Relaxed structures: TiW

One point defect at a time was put into TiW: Ti vacancy; W vacancy; N interstitial. The perfect cell has 32 atoms. Its lattice was held, and the atoms relaxed.

TiW (P21/m), relaxed in r2SCAN:
{"group": "P2_1/m", "cell": {"a": 2.769, "b": 4.488, "c": 5.277, "beta": 100.72}, "sites": [["Ti", "2e", 0.1462, 0.75, 0.3753], ["W", "2e", 0.3936, 0.25, 0.1187]]}

A neutral Ti vacancy in TiW (P21/m), 32-atom cell, relaxed in r2SCAN:
31
Lattice="4.5572 -4.4882 -5.1833 -4.5572 -4.4882 5.1833 -6.5169 0 -5.1873" pbc="T T T"
Ti -3.768 -5.502 -7.097
W -5.514 -7.854 -5.829
W -2.768 -3.366 -5.775
W -0.014 -3.366 -5.821
W -5.582 -3.366 -5.695
W -4.695 -5.655 -4.582
W -1.936 -5.621 -4.571
W 0.84 -5.609 -4.558
W -4.695 -1.077 -4.582
Ti -3.912 -3.366 -3.251
Ti 1.735 -3.366 -3.276
Ti -6.549 -7.854 -3.226
Ti -3.78 -7.854 -3.227
Ti -1.048 -3.366 -3.231
Ti 0.024 -5.606 -1.965
Ti -5.599 -5.476 -2.025
Ti -5.599 -1.256 -2.025
Ti 0.024 -1.126 -1.965
Ti -8.325 -5.719 -1.913
Ti -2.771 -5.601 -1.921
Ti -2.771 -1.131 -1.921
W -7.276 -3.366 -0.661
W -1.788 -7.854 -0.63
W -4.528 -3.366 -0.552
W -1.795 -3.366 -0.631
W -6.493 -5.6 0.612
W -3.718 -5.611 0.625
W -0.941 -5.593 0.619
W -0.941 -1.139 0.619
Ti -5.547 -3.366 1.947
Ti -2.549 -3.366 1.937

A neutral Ti vacancy in TiW (P21/m), 32-atom cell, relaxed in PBEsol:
31
Lattice="4.5212 -4.4626 -5.1368 -4.5212 -4.4626 5.1368 -6.4616 0 -5.1374" pbc="T T T"
Ti -3.737 -5.486 -7.037
W -5.481 -7.81 -5.778
W -0.024 -3.347 -5.774
W -2.757 -3.347 -5.731
W -5.542 -3.347 -5.642
W -4.649 -5.624 -4.533
W -1.911 -5.586 -4.525
W 0.839 -5.576 -4.517
W -4.649 -1.07 -4.533
Ti -6.491 -7.81 -3.193
Ti -3.746 -7.81 -3.195
Ti -3.864 -3.347 -3.216
Ti -1.023 -3.347 -3.201
Ti 1.731 -3.347 -3.238
Ti -5.555 -5.443 -1.999
Ti -5.555 -1.251 -1.999
Ti -8.258 -5.671 -1.9
Ti -2.747 -5.572 -1.911
Ti 0.023 -5.572 -1.946
Ti -2.747 -1.122 -1.911
Ti 0.023 -1.122 -1.946
W -7.233 -3.347 -0.651
W -1.783 -7.81 -0.626
W -1.791 -3.347 -0.632
W -4.498 -3.347 -0.547
W -6.433 -5.571 0.612
W -3.682 -5.581 0.62
W -0.929 -5.563 0.615
W -0.929 -1.131 0.615
Ti -5.494 -3.347 1.94
Ti -2.523 -3.347 1.923

A neutral W vacancy in TiW (P21/m), 32-atom cell, relaxed in r2SCAN:
31
Lattice="4.5572 -4.4882 -5.1833 -4.5572 -4.4882 5.1833 -6.5169 0 -5.1873" pbc="T T T"
Ti -0.891 -5.545 -7.149
Ti -3.7 -5.735 -7.004
W -5.57 -7.854 -5.816
W -5.561 -3.366 -5.785
W -2.783 -3.366 -5.814
W 0.013 -3.366 -5.816
W -4.745 -5.576 -4.559
W -1.972 -5.591 -4.594
W 0.792 -5.59 -4.595
W -4.745 -1.156 -4.559
Ti -3.65 -7.854 -3.599
Ti -6.523 -7.854 -3.279
Ti -3.784 -3.366 -3.222
Ti -1.027 -3.366 -3.192
Ti 1.778 -3.366 -3.205
Ti -6.604 -3.366 -3.062
Ti -5.448 -5.676 -1.966
Ti -2.72 -5.631 -1.981
Ti -2.72 -1.102 -1.981
Ti 0.04 -5.593 -1.936
Ti 0.04 -1.139 -1.936
Ti -8.257 -5.486 -1.821
W -1.775 -7.854 -0.605
W -4.614 -3.366 -0.613
W -1.817 -3.366 -0.612
W -6.529 -5.63 0.59
W -3.765 -5.63 0.589
W -0.994 -5.586 0.657
W -0.994 -1.146 0.657
Ti -2.865 -3.366 1.854
Ti -5.539 -3.366 1.981

A neutral W vacancy in TiW (P21/m), 32-atom cell, relaxed in PBEsol:
31
Lattice="4.5212 -4.4626 -5.1368 -4.5212 -4.4626 5.1368 -6.4616 0 -5.1374" pbc="T T T"
Ti -0.89 -5.52 -7.083
Ti -3.671 -5.7 -6.944
W -5.533 -7.81 -5.762
W -2.765 -3.347 -5.764
W 0.007 -3.347 -5.769
W -5.519 -3.347 -5.736
W -1.94 -5.555 -4.538
W 0.798 -5.56 -4.544
W -4.698 -5.54 -4.512
W -4.698 -1.154 -4.512
Ti -3.608 -7.81 -3.587
Ti -6.462 -7.81 -3.236
Ti -3.745 -3.347 -3.191
Ti -1.007 -3.347 -3.163
Ti 1.769 -3.347 -3.175
Ti -6.545 -3.347 -3.035
Ti -2.708 -5.597 -1.958
Ti -2.708 -1.097 -1.958
Ti -5.412 -5.637 -1.946
Ti 0.03 -5.563 -1.922
Ti 0.03 -1.131 -1.922
Ti -8.192 -5.456 -1.807
W -1.772 -7.81 -0.604
W -4.584 -3.347 -0.612
W -1.809 -3.347 -0.608
W -6.461 -5.602 0.598
W -3.724 -5.597 0.593
W -0.978 -5.557 0.654
W -0.978 -1.137 0.654
Ti -2.84 -3.347 1.847
Ti -5.492 -3.347 1.957

A neutral N interstitial in TiW (P21/m), 32-atom cell, relaxed in r2SCAN:
33
Lattice="4.5572 -4.4882 -5.1833 -4.5572 -4.4882 5.1833 -6.5169 0 -5.1873" pbc="T T T"
Ti -0.978 -5.727 -7.124
Ti -3.74 -5.593 -7.134
W -5.54 -7.871 -5.782
W -5.532 -3.383 -5.836
W -2.776 -3.383 -5.791
W -0.043 -3.383 -5.802
W -4.708 -5.648 -4.566
W -1.962 -5.634 -4.551
W -4.708 -1.117 -4.566
W 0.837 -5.588 -4.529
Ti -6.703 -3.383 -3.492
Ti -1.034 -3.383 -3.274
Ti -6.537 -7.871 -3.223
Ti -3.809 -7.871 -3.196
Ti -3.873 -3.383 -3.202
Ti 1.739 -3.383 -3.237
Ti -8.297 -5.66 -1.951
Ti -2.745 -5.629 -1.942
Ti 0.011 -5.623 -1.94
Ti -5.536 -5.526 -1.94
N -5.588 -3.383 -1.947
Ti -2.745 -1.136 -1.942
Ti 0.011 -1.142 -1.94
W -7.306 -3.383 -0.652
W -1.814 -7.871 -0.606
W -1.777 -3.383 -0.632
W -4.421 -3.383 -0.368
W -0.978 -5.667 0.61
W -6.519 -5.619 0.633
W -0.978 -1.098 0.61
W -3.72 -5.665 0.655
Ti -5.625 -3.383 2.022
Ti -2.835 -3.383 2.009

A neutral N interstitial in TiW (P21/m), 32-atom cell, relaxed in PBEsol:
33
Lattice="4.5212 -4.4626 -5.1368 -4.5212 -4.4626 5.1368 -6.4616 0 -5.1374" pbc="T T T"
Ti -0.975 -5.697 -7.059
Ti -3.71 -5.566 -7.068
W -5.491 -3.363 -5.793
W -0.047 -3.363 -5.751
W -5.502 -7.826 -5.731
W -2.759 -3.363 -5.747
W -4.66 -5.616 -4.52
W -1.935 -5.599 -4.501
W 0.839 -5.554 -4.481
W -4.66 -1.111 -4.52
Ti -6.647 -3.363 -3.469
Ti -6.478 -7.826 -3.192
Ti -3.771 -7.826 -3.161
Ti -3.835 -3.363 -3.173
Ti -1.018 -3.363 -3.239
Ti 1.735 -3.363 -3.204
Ti -8.232 -5.623 -1.931
Ti -2.733 -5.595 -1.923
Ti 0.004 -5.592 -1.924
Ti -5.496 -5.492 -1.922
N -5.542 -3.363 -1.931
Ti -2.733 -1.132 -1.923
Ti 0.004 -1.134 -1.924
W -1.808 -7.826 -0.603
W -7.25 -3.363 -0.646
W -1.767 -3.363 -0.635
W -4.387 -3.363 -0.356
W -6.456 -5.59 0.636
W -0.963 -5.634 0.606
W -0.963 -1.093 0.606
W -3.682 -5.635 0.655
Ti -5.573 -3.363 2.014
Ti -2.801 -3.363 1.999
